Relaxed structures: HfTiB4

One point defect at a time was put into HfTiB4: B vacancy; Ti vacancy. The perfect cell has 24 atoms. Its lattice was held, and the atoms relaxed.

A neutral B vacancy in HfTiB4 (P6/mmm), 24-atom cell, relaxed in r2SCAN (VASP):
{"group": "P3m1", "cell": {"a": 6.167, "c": 6.708}, "sites": [["B", "1a", 0, 0, 0.7376], ["B", "1c", "2/3", "1/3", 0.2621], ["B", "1c", "2/3", "1/3", 0.7385], ["B", "3d", 0.001, 0.5005, 0.7375], ["B", "3d", 0.0018, 0.5009, 0.2623], ["B", "3d", 0.1666, 0.3333, 0.7375], ["B", "3d", 0.1701, 0.3401, 0.2636], ["Hf", "1b", "1/3", "2/3", 0.0034], ["Hf", "3d", 0.3341, 0.167, 0.0032], ["Ti", "1b", "1/3", "2/3", 0.4942], ["Ti", "3d", 0.3339, 0.167, 0.4964]]}

A neutral B vacancy in HfTiB4 (P6/mmm), 24-atom cell, relaxed in PBEsol (Quantum ESPRESSO):
{"group": "P3m1", "cell": {"a": 6.151, "c": 6.643}, "sites": [["B", "1a", 0, 0, 0.7365], ["B", "1c", "2/3", "1/3", 0.2632], ["B", "1c", "2/3", "1/3", 0.7374], ["B", "3d", 0.0009, 0.5005, 0.7364], ["B", "3d", 0.0013, 0.5007, 0.2635], ["B", "3d", 0.1666, 0.3331, 0.7363], ["B", "3d", 0.1699, 0.3399, 0.2645], ["Hf", "1b", "1/3", "2/3", 0.0028], ["Hf", "3d", 0.3339, 0.1669, 0.0029], ["Ti", "1b", "1/3", "2/3", 0.4952], ["Ti", "3d", 0.3341, 0.1671, 0.4971]]}

A neutral Ti vacancy in HfTiB4 (P6/mmm), 24-atom cell, relaxed in r2SCAN (VASP):
{"group": "P6/mmm", "cell": {"a": 6.167, "c": 6.708}, "sites": [["B", "4h", "1/3", "2/3", 0.2589], ["B", "12o", 0.1667, 0.3334, 0.2626], ["Hf", "1a", 0, 0, 0], ["Hf", "3f", 0, 0.5, 0], ["Ti", "3g", 0, 0.5, 0.5]]}

A neutral Ti vacancy in HfTiB4 (P6/mmm), 24-atom cell, relaxed in PBEsol (Quantum ESPRESSO):
{"group": "P6/mmm", "cell": {"a": 6.151, "c": 6.643}, "sites": [["B", "4h", "1/3", "2/3", 0.2608], ["B", "12o", 0.1667, 0.3334, 0.2641], ["Hf", "1a", 0, 0, 0], ["Hf", "3f", 0, 0.5, 0], ["Ti", "3g", 0, 0.5, 0.5]]}
